Crystal record: Sc3MnNi6Cu6 (R3)

Sc3MnNi6Cu6 was built from Ti2Ni3Cu3 (R32) by replacing Ti by Sc, then replacing 25% of the Sc by Mn in an ordered pattern.

We optimised the atoms and lattice with plane-wave r2SCAN in VASP, keeping the symmetry. For comparison we relaxed it with PBEsol (VASP) and the machine-learned potential PET-OMat-S.

Computing times, on virtual CPUs of a shared Intel Xeon server
Method | k-points | One run
r2SCAN (VASP) | 6×6×6 | not given
PBEsol (VASP) | 6×6×6 | not given
PET-OMat-S | n/a | under 1 s on 1 CPU
PBEsol+DMFT (w2dynamics) | 6×6×6 | 10 min on 16 CPUs
One run is the wall time to compute the 16-atom cell from scratch, at fixed geometry with those k-points, plus any analysis of its bands, orbitals and charges, which differs between methods. DMFT's k-points and times are for primitive cells, which can have fewer atoms, and one run covers its bands and all the iterations of its loop.

r2SCAN tends to overstate a metal's moments. The formation energy's elemental references include antiferromagnetic fcc Mn. The spins were started parallel, and another order may lie lower.

Property | Method and value
Formation energy (eV/atom) | r2SCAN gives −0.213, PBEsol gives −0.203, PET-OMat-S gives −0.217
Spin moment per atom (μB) | r2SCAN gives 0.26, PBEsol gives 0.23
Volume per atom (Å³) | r2SCAN gives 13.11, PBEsol gives 12.79, PET-OMat-S gives 13.29
Bulk modulus (GPa) | PET-OMat-S gives 116

It has no band gap in r2SCAN. Dynamical mean-field theory (PBEsol+DMFT in w2dynamics; U = 6 eV and J = 0.76 eV on Mn d; U = 8.5 eV and J = 0.93 eV on Ni d) describes the paramagnet at 600 K. Such results depend on U and J. The paramagnet is a metal whose carriers scatter off the localised d electrons of Mn, so no mass enhancement is given. It has unscreened d moments of up to 3.5 μB.

At 0 K, PET-OMat-S finds no imaginary vibration at the zone centre. Its r2SCAN energy of mixing from Sc2Ni3Cu3 and Mn2Ni3Cu3 in the R32 structure is −4 meV/atom.

The crystal is trigonal (R3). Its primitive cell in POSCAR format:
Sc3MnNi6Cu6
1.0
0 -4.0528 -4.9145
3.5098 -2.0264 4.9145
-3.5098 -2.0264 4.9145
Mn Sc Ni Cu
1 3 6 6
Direct
0.8962 0.1038 0.1038
0.3893 0.6107 0.6107
0.6041 0.3959 0.3959
0.1059 0.8941 0.8941
0.5036 0.8152 0.1832
0.9934 0.3067 0.6932
0.1848 0.1832 0.4964
0.6933 0.6932 0.0066
0.8168 0.4964 0.8152
0.3068 0.0066 0.3067
0.7492 0.014 0.478
0.2449 0.4787 0.0174
0.986 0.478 0.2508
0.5213 0.0174 0.7551
0.522 0.2508 0.014
0.9826 0.7551 0.4787